Zn4NiAu (P4/mmm)

This crystal was built from Pt4NiAu (P4/mmm) by replacing Pt by Zn.

How was it computed?
We optimised the atoms and lattice with plane-wave PBEsol in our DFT code, keeping the symmetry. For comparison we relaxed it with the hybrid HSE06 (our DFT code), the machine-learned potential MACE-MPA-0 and r2SCAN-L (VASP).

Computing times, on virtual CPUs of a shared AMD EPYC server
Method | k-points | One run
PBEsol (our DFT code) | 13×13×3 | 25 s on 1 CPU
r2SCAN (our DFT code) | 13×13×3 | 22 s on 1 CPU
r2SCAN-L (VASP) | 13×13×3 | not given
HSE06 (our DFT code) | 11×11×3 | 30 s on 4 CPUs
MACE-MPA-0 | n/a | under 1 s on 1 CPU
PBEsol+DMFT (w2dynamics) | 16×16×6 | not given
One run is the wall time to compute the 6-atom cell from scratch, at fixed geometry with those k-points, plus any analysis of its bands, orbitals and charges, which differs between methods. DMFT's k-points and times are for primitive cells, which can have fewer atoms, and one run covers its bands and all the iterations of its loop.

The cell's proportions changed by 50% as it relaxed. The properties listed below are for a state with no moment on Ni. HSE06 tends to make a metal's bands too wide and its moments too large, so a GGA is often nearer to measurement. r2SCAN-L is an orbital-free form of r2SCAN, which takes the density's Laplacian in place of the kinetic energy density. The density of states is a broadened average over interpolated bands, and can be 20% or more from the value at the Fermi level itself.

Where are the atoms?
The crystal is tetragonal (P4/mmm). Its primitive cell in extended XYZ format, in Å:
6
Lattice="3.0635 0 0 0 3.0635 0 0 0 8.6296" pbc="T T T"
Ni 0 0 0
Zn 0 0 2.692
Zn 0 0 5.938
Zn 1.532 1.532 1.259
Zn 1.532 1.532 7.37
Au 1.532 1.532 4.315

What does the calculation predict?
Method | Formation energy (eV/atom) | Volume per atom (Å³) | Density of states at E_F (states/eV per atom) | Highest phonon at Γ (cm⁻¹)
PBEsol | −0.172 | 13.50 | 0.30 | 214
HSE06 | −0.185 | 14.09 | 0.24 | 208
MACE-MPA-0 | −0.165 | 14.24 | n/a | 193
r2SCAN-L | −0.139 | 14.03 | 0.30 | n/a

It has no band gap in PBEsol, and the states at the Fermi level are mainly Ni d, Zn p and Zn s. It has none in HSE06 either. Dynamical mean-field theory (PBEsol+DMFT in w2dynamics; U = 8.5 eV and J = 0.93 eV on Ni d) describes the paramagnet at 600 K. Such results depend on U and J. The paramagnet is a Fermi liquid. It has a mass enhancement of 1.1 and no large unscreened d moment.

What is known of its stability?
At 0 K, PBEsol finds almost no stiffness against one strain.